Relaxed structures: YGa3O6

Biaxial strain was applied to YGa3O6 in the (0001) plane. Positive strain is tensile. The atoms and the rest of the lattice relaxed, so that the only stress is the imposed one.

YGa3O6 (R3), -1% biaxial strain in the (0001) plane, relaxed in PBE:
{"group": "R3", "cell": {"a": 5.196, "c": 14.04}, "sites": [["Ga", "3a", 0, 0, 0.1416], ["Ga", "3a", 0, 0, 0.3514], ["Ga", "3a", 0, 0, 0.6499], ["O", "9b", 0.0093, 0.6904, 0.7451], ["O", "9b", 0.0245, 0.4091, 0.9176], ["Y", "3a", 0, 0, 0.869]]}

YGa3O6 (R3), -2% biaxial strain in the (0001) plane, relaxed in PBE:
{"group": "R3", "cell": {"a": 5.144, "c": 14.157}, "sites": [["Ga", "3a", 0, 0, 0.1419], ["Ga", "3a", 0, 0, 0.3508], ["Ga", "3a", 0, 0, 0.6511], ["O", "9b", 0.0087, 0.6899, 0.7451], ["O", "9b", 0.0236, 0.4096, 0.9175], ["Y", "3a", 0, 0, 0.8683]]}

YGa3O6 (R3), -3% biaxial strain in the (0001) plane, relaxed in PBE:
{"group": "R3", "cell": {"a": 5.091, "c": 14.279}, "sites": [["Ga", "3a", 0, 0, 0.3477], ["Ga", "3a", 0, 0, 0.6498], ["Ga", "3a", 0, 0, 0.8579], ["O", "9b", 0.0225, 0.6746, 0.9216], ["O", "9b", 0.0766, 0.356, 0.4158], ["Y", "3a", 0, 0, 0.1324]]}

YGa3O6 (R3), -3% biaxial strain in the (0001) plane, other dimensions held, relaxed in PBE:
{"group": "R3", "cell": {"a": 5.091, "c": 13.928}, "sites": [["Ga", "3a", 0, 0, 0.3482], ["Ga", "3a", 0, 0, 0.6482], ["Ga", "3a", 0, 0, 0.8573], ["O", "9b", 0.0241, 0.6763, 0.922], ["O", "9b", 0.0795, 0.3561, 0.417], ["Y", "3a", 0, 0, 0.1293]]}
